C9H8BrNTe (P-1)

This crystal was built from C9H8BrNO (P-1) by replacing O by Te.

How was it computed?
rVV10: plane-wave DFT (our DFT code), gave the structure
HSE06+D3(BJ): hybrid DFT (our DFT code), at the rVV10 geometry

Computing times, on virtual CPUs of a shared AMD EPYC server
Method | k-points | One run
rVV10 (our DFT code) | 4×3×3 | 70 s on 1 CPU
TASK (VASP) | 4×3×3 | not given
r2SCAN+D3(BJ) (GPAW) | 4×3×3 | not given
CAM-B3LYP (our DFT code) | 2×2×2 | 86 s on 2 CPUs
HSE06+D3(BJ) (our DFT code) | 2×2×2 | 73 s on 2 CPUs
One run is the wall time to compute the 40-atom cell from scratch, at fixed geometry with those k-points, plus any analysis of its bands, orbitals and charges, which differs between methods. Semilocal runs correct the energies, forces and stresses of HSE06+D3(BJ) (our DFT code) for a coarse k-mesh, and a single run's time leaves them out.

An atom moved by 2.1 Å as the cell relaxed, so its bonds may not be those that it was built with. The cell's proportions changed by 39% as it relaxed. Spin-orbit coupling is left out of the properties listed below, though the crystal holds Te. The formation energy's elemental references include the Br2 molecule and diamond-cubic C. The HSE06+D3(BJ) k-mesh is coarse, which can put its gap about 0.05 eV off.

Where are the atoms?
Triclinic, P-1 (No. 2), with a = 8.047 Å, b = 8.160 Å, c = 8.582 Å, α = 92.0°, β = 113.8°, γ = 107.1°
H 2i (0.120, 0.452, 0.796), 2i (0.231, 0.442, 0.180), 2i (0.279, 0.247, 0.168), 2i (0.007, 0.312, 0.296), 2i (0.083, 0.129, 0.305), 2i (0.218, 0.030, 0.916), 2i (0.599, 0.200, 0.093), 2i (0.623, 0.009, 0.663)
C 2i (0.183, 0.728, 0.321), 2i (0.009, 0.344, 0.805), 2i (0.031, 0.259, 0.947), 2i (0.162, 0.301, 0.135), 2i (0.025, 0.214, 0.219), 2i (0.829, 0.106, 0.065), 2i (0.662, 0.174, 0.008), 2i (0.402, 0.812, 0.160), 2i (0.288, 0.866, 0.246)
N 2i (0.129, 0.884, 0.089)
Te 2i (0.686, 0.338, 0.443)
Br 2i (0.381, 0.256, 0.712)

What is known of its stability?
At 0 K, rVV10 finds no imaginary vibration at the zone centre. In rVV10 it is unstable against its elements.

What does the calculation predict?
Property | Method and value
Band gap (eV) | rVV10 gives 0.83, HSE06+D3(BJ) gives 1.62
Formation energy (eV/atom) | rVV10 gives 0.045
Volume per atom (Å³) | rVV10 gives 12.13
Bulk modulus (GPa) | rVV10 gives 12

In rVV10 the gap is indirect; the valence edge is mainly Te p; the conduction edge is mainly C p. CAM-B3LYP typically makes a semiconductor's gap 2.5 eV too wide. The hybrid CAM-B3LYP in our DFT code disagrees on the band gap, giving 4.31 eV. The machine-learned potential MACE-MPA-0+D3(BJ) has no result, as it relaxes the crystal to another structure.